Relaxed structures: YInGaN3

The outermost plane of N on both faces of a (100) film of YInGaN3 was replaced by P, As or Sb. The film has 24 atoms in its cell. They relaxed, at the in-plane lattice that an earlier step gave it.

A (100) film of YInGaN3, about 11 Å thick (on the ordered crystal's own axes), relaxed in PBEsol:
24
Lattice="6.1179 0 0 0 5.3889 0 0 0 22.256" pbc="T T F"
N 2.005 3.546 6.581
N 3.917 0.651 6.71
In 3.869 2.707 6.8
Ga 2.232 5.332 6.96
N 1.086 0.544 8.38
Y 1.054 2.824 8.42
Y 5.017 0.128 8.53
N 4.986 3.229 8.593
In 2.053 0.103 10.306
Ga 4.073 2.769 10.305
N 2.21 3.332 10.299
N 4.057 0.83 10.466
N 5.064 3.524 11.79
Ga 5.048 0.075 11.951
N 0.794 0.638 11.957
In 0.95 2.797 11.95
N 4.135 0.535 13.663
Y 4.105 2.823 13.726
Y 1.949 0.13 13.836
N 1.917 3.238 13.876
Ga 0.772 2.638 15.296
In 5.253 0.013 15.456
N 5.204 3.345 15.547
N 0.998 0.851 15.675

A (100) film of YInGaN3, about 11 Å thick (on the ordered crystal's own axes), relaxed in r2SCAN:
24
Lattice="6.1179 0 0 0 5.3889 0 0 0 22.256" pbc="T T F"
N 2.007 3.551 6.546
N 3.915 0.653 6.679
In 3.876 2.713 6.749
Ga 2.231 5.335 6.924
N 1.103 0.532 8.365
Y 1.059 2.831 8.398
Y 5.016 0.136 8.513
N 4.972 3.217 8.574
In 2.058 0.103 10.306
Ga 4.072 2.767 10.3
N 2.209 3.329 10.298
N 4.064 0.83 10.47
N 5.058 3.524 11.786
In 0.946 2.797 11.95
Ga 5.049 0.073 11.956
N 0.794 0.635 11.958
N 4.149 0.523 13.682
Y 4.105 2.83 13.743
Y 1.945 0.136 13.858
N 1.9 3.227 13.891
Ga 0.773 2.64 15.332
In 5.245 0.018 15.507
N 5.206 3.347 15.577
N 0.996 0.856 15.71

A (100) film of YInGaN3, about 11 Å thick (on the ordered crystal's own axes), with P for the outermost N, relaxed in PBEsol:
24
Lattice="6.1179 0 0 0 5.3889 0 0 0 22.0923" pbc="T T F"
P 4.105 0.489 5.838
P 1.665 3.342 5.753
In 4.126 3.01 6.438
Ga 1.992 0.056 6.672
N 1.08 0.528 8.322
Y 1.055 2.808 8.346
Y 5.006 0.129 8.431
N 4.997 3.244 8.533
In 2.062 0.09 10.233
Ga 4.08 2.768 10.223
N 2.213 3.324 10.214
N 4.068 0.819 10.354
N 5.053 3.514 11.738
Ga 5.041 0.074 11.869
N 0.79 0.629 11.879
In 0.942 2.785 11.86
N 4.124 0.55 13.559
Y 1.948 0.114 13.746
Y 4.115 2.823 13.661
N 1.923 3.222 13.77
Ga 1.011 2.75 15.421
In 4.996 0.315 15.654
P 1.339 0.648 16.339
P 5.016 3.183 16.254

A (100) film of YInGaN3, about 11 Å thick (on the ordered crystal's own axes), with P for the outermost N, relaxed in r2SCAN:
24
Lattice="6.1179 0 0 0 5.3889 0 0 0 22.0923" pbc="T T F"
P 1.641 3.351 5.722
P 4.113 0.492 5.819
In 4.113 3.014 6.386
Ga 1.995 0.05 6.631
N 1.103 0.515 8.298
Y 1.055 2.815 8.328
Y 5.007 0.137 8.42
N 4.976 3.23 8.507
In 2.066 0.091 10.229
Ga 4.077 2.768 10.215
N 2.211 3.322 10.216
N 4.074 0.821 10.363
N 5.048 3.516 11.729
Ga 5.044 0.073 11.878
N 0.793 0.627 11.876
In 0.937 2.786 11.863
N 4.145 0.536 13.585
Y 4.114 2.831 13.672
Y 1.948 0.12 13.765
N 1.9 3.21 13.795
Ga 1.009 2.745 15.461
In 5.008 0.319 15.706
P 5.009 3.186 16.274
P 1.363 0.657 16.371

A (100) film of YInGaN3, about 11 Å thick (on the ordered crystal's own axes), with As for the outermost N, relaxed in PBEsol:
24
Lattice="6.1179 0 0 0 5.3889 0 0 0 22.0923" pbc="T T F"
As 1.603 3.277 5.604
As 4.078 0.452 5.66
In 4.279 3.063 6.354
Ga 1.884 0.101 6.624
N 1.062 0.527 8.336
Y 1.066 2.815 8.341
Y 4.984 0.134 8.409
N 5.012 3.252 8.542
In 2.059 0.087 10.237
Ga 4.088 2.766 10.223
N 2.218 3.32 10.209
N 4.07 0.812 10.341
N 5.051 3.507 11.752
Ga 5.033 0.071 11.869
N 0.786 0.625 11.883
In 0.945 2.782 11.855
N 4.109 0.558 13.551
Y 4.137 2.828 13.683
Y 1.937 0.121 13.751
N 1.941 3.222 13.756
Ga 1.12 2.795 15.468
In 4.843 0.369 15.738
As 5.043 3.146 16.432
As 1.401 0.583 16.488

A (100) film of YInGaN3, about 11 Å thick (on the ordered crystal's own axes), with As for the outermost N, relaxed in r2SCAN:
24
Lattice="6.1179 0 0 0 5.3889 0 0 0 22.0923" pbc="T T F"
As 4.107 0.464 5.648
As 1.572 3.293 5.581
In 4.23 3.061 6.327
Ga 1.915 0.084 6.593
N 1.091 0.513 8.305
Y 1.065 2.82 8.323
Y 4.991 0.142 8.401
N 4.991 3.239 8.519
In 2.064 0.089 10.232
Ga 4.084 2.766 10.217
N 2.214 3.319 10.214
N 4.076 0.816 10.349
N 5.045 3.51 11.743
Ga 5.037 0.072 11.875
N 0.789 0.625 11.879
In 0.939 2.784 11.86
N 4.131 0.544 13.573
Y 4.13 2.836 13.692
Y 1.938 0.126 13.769
N 1.913 3.208 13.787
Ga 1.089 2.779 15.499
In 4.891 0.366 15.765
As 5.014 3.159 16.444
As 1.431 0.599 16.511

A (100) film of YInGaN3, about 11 Å thick (on the ordered crystal's own axes), with Sb for the outermost N, relaxed in PBEsol:
24
Lattice="6.1179 0 0 0 5.3889 0 0 0 22.0923" pbc="T T F"
Sb 3.732 0.878 5.098
Sb 5.943 4.42 5.124
In 3.943 3.084 6.723
Ga 1.912 5.12 6.68
Y 5.028 0.043 8.317
Y 1.109 2.689 8.297
N 1.097 0.408 8.363
N 5.091 3.108 8.67
N 2.196 3.127 10.181
In 2.082 5.304 10.243
N 4.105 0.619 10.273
Ga 4.091 2.585 10.266
In 0.921 2.609 11.849
N 5.016 3.313 11.819
Ga 5.03 5.279 11.826
N 0.807 0.432 11.911
N 4.03 0.414 13.422
N 1.907 3.102 13.73
Y 4.094 2.738 13.775
Y 1.894 5.384 13.795
In 5.178 0.39 15.369
Ga 1.091 2.426 15.412
Sb 3.178 1.726 16.968
Sb 5.389 3.573 16.995

A (100) film of YInGaN3, about 11 Å thick (on the ordered crystal's own axes), with Sb for the outermost N, relaxed in r2SCAN:
24
Lattice="6.1179 0 0 0 5.3889 0 0 0 22.0923" pbc="T T F"
Sb 3.668 0.903 5.028
Sb 5.917 4.47 5.065
Ga 1.894 5.116 6.644
In 3.944 3.097 6.659
Y 5.019 0.05 8.304
N 1.104 0.391 8.349
Y 1.116 2.688 8.283
N 5.072 3.075 8.635
N 2.197 3.116 10.183
In 2.082 5.296 10.241
N 4.109 0.608 10.283
Ga 4.093 2.574 10.254
N 5.012 3.303 11.809
Ga 5.028 5.269 11.838
N 0.807 0.421 11.909
In 0.921 2.602 11.852
N 4.049 0.381 13.457
N 1.9 3.085 13.743
Y 4.102 2.744 13.788
Y 1.888 5.382 13.81
In 5.177 0.403 15.433
Ga 1.109 2.421 15.449
Sb 3.205 1.776 17.027
Sb 5.454 3.598 17.064
